Relaxed structures: GdRuSi

Films of GdRuSi with (100) faces were cut to different thicknesses. Each has the bulk's composition, and bare surfaces. The in-plane lattice was held at the bulk's, and all atoms relaxed.

GdRuSi (P4/nmm), spin-polarized, relaxed in PBEsol (VASP):
{"group": "P4/nmm", "origin": 2, "cell": {"a": 4.167, "c": 6.578}, "sites": [["Gd", "2c", 0.25, 0.25, 0.6781], ["Ru", "2a", 0.25, 0.75, 0], ["Si", "2c", 0.25, 0.25, 0.186]]}

The (100) surface of GdRuSi (P4/nmm), 4.2 Å film, spin-polarized, relaxed in PBEsol (VASP):
6
Lattice="4.1669 0 0 0 6.5781 0 0 0 15.0835" pbc="T T F"
Si 0 1.271 6.539
Gd 0 4.672 6.517
Ru 2.083 0.168 6.565
Si 2.083 5.307 8.545
Ru 0 6.41 8.519
Gd 2.083 1.906 8.566

The (100) surface of GdRuSi (P4/nmm), 6.3 Å film, spin-polarized, relaxed in PBEsol (VASP):
9
Lattice="4.1669 0 0 0 6.5781 0 0 0 17.167" pbc="T T F"
Gd 0 4.675 6.378
Si 0 1.16 6.486
Ru 2.083 6.573 6.609
Gd 2.083 2.081 8.584
Si 2.083 5.222 8.584
Ru 0 6.456 8.584
Ru 2.083 6.573 10.558
Si 0 1.16 10.682
Gd 0 4.675 10.789

The (100) surface of GdRuSi (P4/nmm), 8.3 Å film, spin-polarized, relaxed in PBEsol (VASP):
12
Lattice="4.1669 0 0 0 6.5781 0 0 0 19.2506" pbc="T T F"
Gd 0 4.732 6.413
Si 0 1.204 6.5
Ru 2.083 0.05 6.605
Gd 2.083 2.149 8.524
Si 2.083 5.314 8.602
Ru 0 6.543 8.619
Ru 2.083 0.035 10.631
Si 0 1.264 10.649
Gd 0 4.429 10.727
Ru 0 6.528 12.646
Gd 2.083 1.846 12.838
Si 2.083 5.374 12.75

The (100) surface of GdRuSi (P4/nmm), 10.4 Å film, spin-polarized, relaxed in PBEsol (VASP):
15
Lattice="4.1669 0 0 0 6.5781 0 0 0 21.3341" pbc="T T F"
Gd 0 4.698 6.399
Si 0 1.178 6.5
Ru 2.083 0.026 6.596
Gd 2.083 2.091 8.541
Si 2.083 5.294 8.597
Ru 0 6.51 8.615
Si 0 1.199 10.667
Gd 0 4.398 10.667
Ru 2.083 6.543 10.667
Si 2.083 5.294 12.737
Ru 0 6.51 12.719
Gd 2.083 2.091 12.793
Ru 2.083 0.026 14.738
Si 0 1.178 14.834
Gd 0 4.698 14.935
